Relaxed structures: SiC

In SiC, every C atom was replaced by Ge or Sn. Each began in the structure of SiC, and the atoms and the lattice relaxed within its symmetry.

SiC (P3m1), relaxed in MS-B86bl (VASP):
{"group": "P3m1", "cell": {"a": 3.092, "c": 12.651}, "sites": [["C", "1a", 0, 0, 0.1498], ["C", "1a", 0, 0, 0.5509], ["C", "1b", "1/3", "2/3", 0.3504], ["C", "1b", "1/3", "2/3", 0.7505], ["C", "1c", "2/3", "1/3", 0.9502], ["Si", "1a", 0, 0, 0.4004], ["Si", "1a", 0, 0, 0.9998], ["Si", "1b", "1/3", "2/3", 0.2], ["Si", "1b", "1/3", "2/3", 0.6006], ["Si", "1c", "2/3", "1/3", 0.8002]]}

SiC (P3m1), relaxed in r2SCANh (our DFT code):
{"group": "P3m1", "cell": {"a": 3.073, "c": 12.569}, "sites": [["C", "1a", 0, 0, 0.1499], ["C", "1a", 0, 0, 0.5508], ["C", "1b", "1/3", "2/3", 0.3504], ["C", "1b", "1/3", "2/3", 0.7504], ["C", "1c", "2/3", "1/3", 0.9502], ["Si", "1a", 0, 0, 0.4004], ["Si", "1a", 0, 0, 0.9999], ["Si", "1b", "1/3", "2/3", 0.2], ["Si", "1b", "1/3", "2/3", 0.6004], ["Si", "1c", "2/3", "1/3", 0.8002]]}

SiGe (P3m1), relaxed in LDA (VASP):
{"group": "P3m1", "cell": {"a": 3.901, "c": 15.998}, "sites": [["Ge", "1a", 0, 0, 0.1494], ["Ge", "1a", 0, 0, 0.551], ["Ge", "1b", "1/3", "2/3", 0.3501], ["Ge", "1b", "1/3", "2/3", 0.7505], ["Ge", "1c", "2/3", "1/3", 0.95], ["Si", "1a", 0, 0, 0.4005], ["Si", "1a", 0, 0, 0], ["Si", "1b", "1/3", "2/3", 0.1996], ["Si", "1b", "1/3", "2/3", 0.6011], ["Si", "1c", "2/3", "1/3", 0.8005]]}

SiGe (P3m1), relaxed in MS-B86bl (VASP):
{"group": "P3m1", "cell": {"a": 3.925, "c": 16.078}, "sites": [["Ge", "1a", 0, 0, 0.15], ["Ge", "1a", 0, 0, 0.5506], ["Ge", "1b", "1/3", "2/3", 0.3502], ["Ge", "1b", "1/3", "2/3", 0.7503], ["Ge", "1c", "2/3", "1/3", 0.9503], ["Si", "1a", 0, 0, 0.0003], ["Si", "1a", 0, 0, 0.4002], ["Si", "1b", "1/3", "2/3", 0.1998], ["Si", "1b", "1/3", "2/3", 0.6007], ["Si", "1c", "2/3", "1/3", 0.8004]]}

SiGe (P3m1), relaxed in revTPSS (VASP):
{"group": "P3m1", "cell": {"a": 3.894, "c": 15.968}, "sites": [["Ge", "1a", 0, 0, 0.1494], ["Ge", "1a", 0, 0, 0.5508], ["Ge", "1b", "1/3", "2/3", 0.3501], ["Ge", "1b", "1/3", "2/3", 0.7505], ["Ge", "1c", "2/3", "1/3", 0.9502], ["Si", "1a", 0, 0, 0.0001], ["Si", "1a", 0, 0, 0.4004], ["Si", "1b", "1/3", "2/3", 0.1997], ["Si", "1b", "1/3", "2/3", 0.601], ["Si", "1c", "2/3", "1/3", 0.8006]]}

SiSn (P3m1), relaxed in LDA (VASP):
{"group": "P3m1", "cell": {"a": 4.223, "c": 17.3}, "sites": [["Si", "1a", 0, 0, 0.0001], ["Si", "1a", 0, 0, 0.4004], ["Si", "1b", "1/3", "2/3", 0.1997], ["Si", "1b", "1/3", "2/3", 0.601], ["Si", "1c", "2/3", "1/3", 0.8005], ["Sn", "1a", 0, 0, 0.1496], ["Sn", "1a", 0, 0, 0.5508], ["Sn", "1b", "1/3", "2/3", 0.3501], ["Sn", "1b", "1/3", "2/3", 0.7505], ["Sn", "1c", "2/3", "1/3", 0.9501]]}

SiSn (P3m1), relaxed in MS-B86bl (VASP):
{"group": "P3m1", "cell": {"a": 4.268, "c": 17.474}, "sites": [["Si", "1a", 0, 0, 0.0001], ["Si", "1a", 0, 0, 0.4005], ["Si", "1b", "1/3", "2/3", 0.1998], ["Si", "1b", "1/3", "2/3", 0.6009], ["Si", "1c", "2/3", "1/3", 0.8003], ["Sn", "1a", 0, 0, 0.1497], ["Sn", "1a", 0, 0, 0.5508], ["Sn", "1b", "1/3", "2/3", 0.3503], ["Sn", "1b", "1/3", "2/3", 0.7504], ["Sn", "1c", "2/3", "1/3", 0.95]]}

SiSn (P3m1), relaxed in r2SCANh (our DFT code):
{"group": "P3m1", "cell": {"a": 4.237, "c": 17.37}, "sites": [["Si", "1a", 0, 0, 0.0001], ["Si", "1a", 0, 0, 0.4004], ["Si", "1b", "1/3", "2/3", 0.1997], ["Si", "1b", "1/3", "2/3", 0.601], ["Si", "1c", "2/3", "1/3", 0.8005], ["Sn", "1a", 0, 0, 0.1496], ["Sn", "1a", 0, 0, 0.5508], ["Sn", "1b", "1/3", "2/3", 0.3501], ["Sn", "1b", "1/3", "2/3", 0.7505], ["Sn", "1c", "2/3", "1/3", 0.9501]]}
